Relaxed structures: Hf2VZn

One point defect at a time was put into Hf2VZn: Zn-on-V antisite; V-on-Zn antisite; Zn-on-Hf antisite. The perfect cell has 32 atoms. Its lattice was held, and the atoms relaxed.

Hf2VZn (P4/mmm), relaxed in r2SCAN:
{"group": "P4/mmm", "cell": {"a": 3.268, "c": 6.688}, "sites": [["Hf", "2g", 0, 0, 0.2421], ["V", "1c", 0.5, 0.5, 0], ["Zn", "1d", 0.5, 0.5, 0.5]]}

A neutral Zn-on-V antisite in Hf2VZn (P4/mmm), 32-atom cell, spin-polarized, relaxed in r2SCAN:
{"group": "I4/mmm", "cell": {"a": 9.244, "c": 13.376}, "sites": [["Hf", "16n", 0, 0.2511, 0.3771], ["Hf", "16n", 0, 0.2512, 0.1242], ["V", "2b", 0, 0, 0.5], ["V", "4c", 0, 0.5, 0], ["V", "8h", 0.2492, 0.2492, 0], ["Zn", "2a", 0, 0, 0], ["Zn", "4d", 0, 0.5, 0.25], ["Zn", "4e", 0, 0, 0.2526], ["Zn", "8f", 0.25, 0.25, 0.25]]}

A neutral Zn-on-V antisite in Hf2VZn (P4/mmm), 32-atom cell, spin-polarized, relaxed in PBEsol (doubtful):
{"group": "I4/mmm", "cell": {"a": 9.242, "c": 12.971}, "sites": [["Hf", "16n", 0, 0.2503, 0.1216], ["Hf", "16n", 0, 0.2512, 0.3794], ["V", "2b", 0, 0, 0.5], ["V", "4c", 0, 0.5, 0], ["V", "8h", 0.2477, 0.2477, 0.5], ["Zn", "2a", 0, 0, 0], ["Zn", "4d", 0, 0.5, 0.25], ["Zn", "4e", 0, 0, 0.2536], ["Zn", "8f", 0.25, 0.25, 0.25]]}

A neutral V-on-Zn antisite in Hf2VZn (P4/mmm), 32-atom cell, spin-polarized, relaxed in r2SCAN:
{"group": "I4/mmm", "cell": {"a": 9.244, "c": 13.376}, "sites": [["Hf", "16n", 0, 0.2497, 0.1276], ["Hf", "16n", 0, 0.2499, 0.3737], ["V", "2a", 0, 0, 0], ["V", "4d", 0, 0.5, 0.25], ["V", "4e", 0, 0, 0.2501], ["V", "8f", 0.25, 0.25, 0.25], ["Zn", "2b", 0, 0, 0.5], ["Zn", "4c", 0, 0.5, 0], ["Zn", "8h", 0.2465, 0.2465, 0]]}

A neutral V-on-Zn antisite in Hf2VZn (P4/mmm), 32-atom cell, spin-polarized, relaxed in PBEsol (doubtful):
{"group": "I4/mmm", "cell": {"a": 9.242, "c": 12.971}, "sites": [["Hf", "16n", 0, 0.2498, 0.3717], ["Hf", "16n", 0, 0.2522, 0.1279], ["V", "2a", 0, 0, 0], ["V", "4d", 0, 0.5, 0.25], ["V", "4e", 0, 0, 0.2427], ["V", "8f", 0.25, 0.25, 0.25], ["Zn", "2b", 0, 0, 0.5], ["Zn", "4c", 0, 0.5, 0], ["Zn", "8h", 0.2481, 0.2481, 0]]}

A neutral Zn-on-Hf antisite in Hf2VZn (P4/mmm), 32-atom cell, spin-polarized, relaxed in r2SCAN:
{"group": "I4mm", "cell": {"a": 9.244, "c": 13.376}, "sites": [["Hf", "2a", 0, 0, 0.3795], ["Hf", "2a", 0, 0, 0.6202], ["Hf", "2a", 0, 0, 0.8863], ["Hf", "4b", 0, 0.5, 0.1249], ["Hf", "4b", 0, 0.5, 0.3742], ["Hf", "8c", 0.2467, 0.2467, 0.1231], ["Hf", "8c", 0.2499, 0.2499, 0.3783], ["V", "8d", 0, 0.2515, 0.4999], ["V", "8d", 0, 0.2534, 0.0015], ["Zn", "2a", 0, 0, 0.1202], ["Zn", "8d", 0, 0.237, 0.2461], ["Zn", "8d", 0, 0.2407, 0.75]]}

A neutral Zn-on-Hf antisite in Hf2VZn (P4/mmm), 32-atom cell, spin-polarized, relaxed in PBEsol (doubtful):
{"group": "I4mm", "cell": {"a": 9.242, "c": 12.971}, "sites": [["Hf", "2a", 0, 0, 0.3806], ["Hf", "2a", 0, 0, 0.6209], ["Hf", "2a", 0, 0, 0.8896], ["Hf", "4b", 0, 0.5, 0.1215], ["Hf", "4b", 0, 0.5, 0.3745], ["Hf", "8c", 0.2473, 0.2473, 0.1218], ["Hf", "8c", 0.2486, 0.2486, 0.8806], ["V", "8d", 0, 0.2484, 0.5009], ["V", "8d", 0, 0.2598, 0.0002], ["Zn", "2a", 0, 0, 0.1173], ["Zn", "8d", 0, 0.2381, 0.2456], ["Zn", "8d", 0, 0.242, 0.7508]]}
